Computed properties of Hf3Ga3Al2 (Pmmm)

This crystal was derived from Ti3Ga3Al2 (Pmmm) by replacing Ti by Hf.

How was it computed?
Structure relaxed by r2SCAN in our DFT code. Relaxed separately: the hybrid HSE06 (our DFT code) and PBEsol (our DFT code).

Computing times, on virtual CPUs of a shared AMD EPYC server
Method | k-points | One run
r2SCAN (our DFT code) | 9×9×5 | 80 s on 1 CPU
r2SCAN (VASP) | 9×9×5 | not given
PBEsol (our DFT code) | 9×9×5 | 48 s on 1 CPU
r2SCAN+SOC (our DFT code) | 9×9×5 | 2 min on 2 CPUs
mBEEF (VASP) | 9×9×5 | not given
HSEsol (our DFT code) | 7×7×4 | 86 s on 4 CPUs
HSE06 (our DFT code) | 7×7×4 | 68 s on 4 CPUs
One run is the wall time to compute the 8-atom cell from scratch, at fixed geometry with those k-points, plus any analysis of its bands, orbitals and charges, which differs between methods.

HSE06 tends to make a metal's bands too wide and its moments too large, so a GGA is often nearer to measurement. The density of states is a broadened average over interpolated bands, and can be 20% or more from the value at the Fermi level itself.

Where are the atoms?
The crystal is orthorhombic (Pmmm). Its primitive cell in extended XYZ format, in Å:
8
Lattice="3.9865 0 0 0 4.1765 0 0 0 8.4709" pbc="T T T"
Al 0 2.088 2.02
Al 0 2.088 6.451
Hf 0 0 0
Hf 1.993 0 2.326
Hf 1.993 0 6.145
Ga 0 0 4.235
Ga 1.993 2.088 0
Ga 1.993 2.088 4.235

What does the calculation predict?
Formation energy (eV/atom): r2SCAN gives −0.452, HSE06 gives −0.459, PBEsol gives −0.449
Volume per atom (Å³): r2SCAN gives 17.63, HSE06 gives 17.84, PBEsol gives 17.35
Bulk modulus (GPa): r2SCAN gives 113, HSE06 gives 111, PBEsol gives 113
Density of states at E_F (states/eV per atom): r2SCAN gives 0.42, HSE06 gives 0.36, PBEsol gives 0.47
Shear modulus (GPa): r2SCAN gives 73, HSE06 gives 77, PBEsol gives 70
Debye temperature from elasticity (K): r2SCAN gives 353, HSE06 gives 362, PBEsol gives 345

It has no band gap in r2SCAN, and the states at the Fermi level are mainly Hf d. It has none in HSEsol or HSE06 either.

What is known of its stability?
At 0 K, PBEsol finds no imaginary vibration at the zone centre.